Relaxed structures: HgF

Hydrostatic pressure was applied to HgF. The atoms and the lattice relaxed at each pressure.

HgF (I4/mmm), relaxed in optPBE-vdW (VASP):
{"group": "I4/mmm", "cell": {"a": 3.781, "c": 11.086}, "sites": [["F", "4e", 0, 0, 0.3147], ["Hg", "4e", 0, 0, 0.1166]]}

HgF (I4/mmm), relaxed in vdW-DF-cx (SIESTA):
{"group": "I4/mmm", "cell": {"a": 3.562, "c": 11.178}, "sites": [["F", "4e", 0, 0, 0.3149], ["Hg", "4e", 0, 0, 0.1153]]}

HgF (I4/mmm), at 0.5 GPa, relaxed in HSE06+D3 (VASP) (doubtful: two programs disagree under rev-vdW-DF2):
{"group": "I4/mmm", "cell": {"a": 3.714, "c": 10.964}, "sites": [["F", "4e", 0, 0, 0.3117], ["Hg", "4e", 0, 0, 0.1158]]}

HgF (I4/mmm), at 0.5 GPa, relaxed in rev-vdW-DF2 (Quantum ESPRESSO) (doubtful: two programs disagree under rev-vdW-DF2):
{"group": "I4/mmm", "cell": {"a": 3.683, "c": 10.971}, "sites": [["F", "4e", 0, 0, 0.3132], ["Hg", "4e", 0, 0, 0.116]]}

HgF (I4/mmm), at 0.5 GPa, relaxed in r2SCAN+D3(BJ) (VASP) (doubtful: two programs disagree under rev-vdW-DF2):
{"group": "I4/mmm", "cell": {"a": 3.587, "c": 11.084}, "sites": [["F", "4e", 0, 0, 0.3115], ["Hg", "4e", 0, 0, 0.1147]]}

HgF (I4/mmm), at 0.5 GPa, relaxed in optPBE-vdW (VASP):
{"group": "I4/mmm", "cell": {"a": 3.749, "c": 11.098}, "sites": [["F", "4e", 0, 0, 0.3146], ["Hg", "4e", 0, 0, 0.1163]]}

HgF (I4/mmm), at 0.5 GPa, relaxed in vdW-DF-cx (SIESTA):
{"group": "I4/mmm", "cell": {"a": 3.543, "c": 11.188}, "sites": [["F", "4e", 0, 0, 0.3147], ["Hg", "4e", 0, 0, 0.115]]}

HgF (I4/mmm), at 1 GPa, relaxed in HSE06+D3 (VASP) (doubtful: two programs disagree under rev-vdW-DF2):
{"group": "I4/mmm", "cell": {"a": 3.676, "c": 10.977}, "sites": [["F", "4e", 0, 0, 0.3117], ["Hg", "4e", 0, 0, 0.1156]]}

HgF (I4/mmm), at 1 GPa, relaxed in rev-vdW-DF2 (Quantum ESPRESSO) (doubtful: two programs disagree under rev-vdW-DF2):
{"group": "I4/mmm", "cell": {"a": 3.656, "c": 10.983}, "sites": [["F", "4e", 0, 0, 0.3131], ["Hg", "4e", 0, 0, 0.1158]]}

HgF (I4/mmm), at 1 GPa, relaxed in r2SCAN+D3(BJ) (VASP) (doubtful: two programs disagree under rev-vdW-DF2):
{"group": "I4/mmm", "cell": {"a": 3.567, "c": 11.093}, "sites": [["F", "4e", 0, 0, 0.3113], ["Hg", "4e", 0, 0, 0.1145]]}

HgF (I4/mmm), at 1 GPa, relaxed in optPBE-vdW (VASP):
{"group": "I4/mmm", "cell": {"a": 3.72, "c": 11.109}, "sites": [["F", "4e", 0, 0, 0.3145], ["Hg", "4e", 0, 0, 0.1161]]}

HgF (I4/mmm), at 1 GPa, relaxed in vdW-DF-cx (SIESTA):
{"group": "I4/mmm", "cell": {"a": 3.524, "c": 11.2}, "sites": [["F", "4e", 0, 0, 0.3144], ["Hg", "4e", 0, 0, 0.1148]]}

HgF (I4/mmm), at 1.5 GPa, relaxed in HSE06+D3 (VASP) (doubtful: two programs disagree under rev-vdW-DF2):
{"group": "I4/mmm", "cell": {"a": 3.652, "c": 10.984}, "sites": [["F", "4e", 0, 0, 0.3116], ["Hg", "4e", 0, 0, 0.1154]]}

HgF (I4/mmm), at 1.5 GPa, relaxed in rev-vdW-DF2 (Quantum ESPRESSO) (doubtful: two programs disagree under rev-vdW-DF2):
{"group": "I4/mmm", "cell": {"a": 3.631, "c": 10.994}, "sites": [["F", "4e", 0, 0, 0.313], ["Hg", "4e", 0, 0, 0.1155]]}

HgF (I4/mmm), at 1.5 GPa, relaxed in r2SCAN+D3(BJ) (VASP) (doubtful: two programs disagree under rev-vdW-DF2):
{"group": "I4/mmm", "cell": {"a": 3.548, "c": 11.102}, "sites": [["F", "4e", 0, 0, 0.3112], ["Hg", "4e", 0, 0, 0.1143]]}

HgF (I4/mmm), at 1.5 GPa, relaxed in optPBE-vdW (VASP):
{"group": "I4/mmm", "cell": {"a": 3.693, "c": 11.12}, "sites": [["F", "4e", 0, 0, 0.3144], ["Hg", "4e", 0, 0, 0.1158]]}

HgF (I4/mmm), at 1.5 GPa, relaxed in LDA (GPAW):
{"group": "I4/mmm", "cell": {"a": 3.472, "c": 10.97}, "sites": [["F", "4e", 0, 0, 0.3104], ["Hg", "4e", 0, 0, 0.1144]]}

HgF (I4/mmm), at 1.5 GPa, relaxed in vdW-DF-cx (SIESTA):
{"group": "I4/mmm", "cell": {"a": 3.499, "c": 11.223}, "sites": [["F", "4e", 0, 0, 0.3139], ["Hg", "4e", 0, 0, 0.1145]]}
